Relaxed structures: TiMoC2

A uniaxial stress strained TiMoC2 along [0001]. Positive strain is tensile. Indices refer to the conventional cell of the ordered crystal (R-3m). On the cubic axes of the simpler crystal in which Ti and Mo aren't told apart, [0001] is of the type <111>. The atoms and the rest of the lattice relaxed, so that the only stress is the imposed one.

TiMoC2 (R-3m), -1.2% uniaxial strain along [0001], relaxed in r2SCAN (VASP):
{"group": "R-3m", "cell": {"a": 3.064, "c": 14.969}, "sites": [["C", "6c", 0, 0, 0.2511], ["Mo", "3b", 0, 0, 0.5], ["Ti", "3a", 0, 0, 0]]}

TiMoC2 (R-3m), -1.2% uniaxial strain along [0001], relaxed in PBE (VASP):
{"group": "R-3m", "cell": {"a": 3.067, "c": 14.972}, "sites": [["C", "6c", 0, 0, 0.2511], ["Mo", "3b", 0, 0, 0.5], ["Ti", "3a", 0, 0, 0]]}

TiMoC2 (R-3m), +1.2% uniaxial strain along [0001], relaxed in r2SCAN (VASP):
{"group": "R-3m", "cell": {"a": 3.047, "c": 15.333}, "sites": [["C", "6c", 0, 0, 0.2511], ["Mo", "3b", 0, 0, 0.5], ["Ti", "3a", 0, 0, 0]]}

TiMoC2 (R-3m), +1.2% uniaxial strain along [0001], relaxed in PBE (VASP):
{"group": "R-3m", "cell": {"a": 3.05, "c": 15.335}, "sites": [["C", "6c", 0, 0, 0.2511], ["Mo", "3b", 0, 0, 0.5], ["Ti", "3a", 0, 0, 0]]}

TiMoC2 (R-3m), +2.4% uniaxial strain along [0001], relaxed in r2SCAN (VASP):
{"group": "R-3m", "cell": {"a": 3.039, "c": 15.514}, "sites": [["C", "6c", 0, 0, 0.2511], ["Mo", "3b", 0, 0, 0.5], ["Ti", "3a", 0, 0, 0]]}

TiMoC2 (R-3m), +2.4% uniaxial strain along [0001], relaxed in PBE (VASP):
{"group": "R-3m", "cell": {"a": 3.042, "c": 15.517}, "sites": [["C", "6c", 0, 0, 0.2511], ["Mo", "3b", 0, 0, 0.5], ["Ti", "3a", 0, 0, 0]]}

TiMoC2 (R-3m), +2.4% uniaxial strain along [0001], other dimensions held, relaxed in r2SCAN (VASP):
{"group": "R-3m", "cell": {"a": 3.055, "c": 15.514}, "sites": [["C", "6c", 0, 0, 0.251], ["Mo", "3b", 0, 0, 0.5], ["Ti", "3a", 0, 0, 0]]}

TiMoC2 (R-3m), +2.4% uniaxial strain along [0001], other dimensions held, relaxed in PBE (VASP):
{"group": "R-3m", "cell": {"a": 3.058, "c": 15.517}, "sites": [["C", "6c", 0, 0, 0.251], ["Mo", "3b", 0, 0, 0.5], ["Ti", "3a", 0, 0, 0]]}
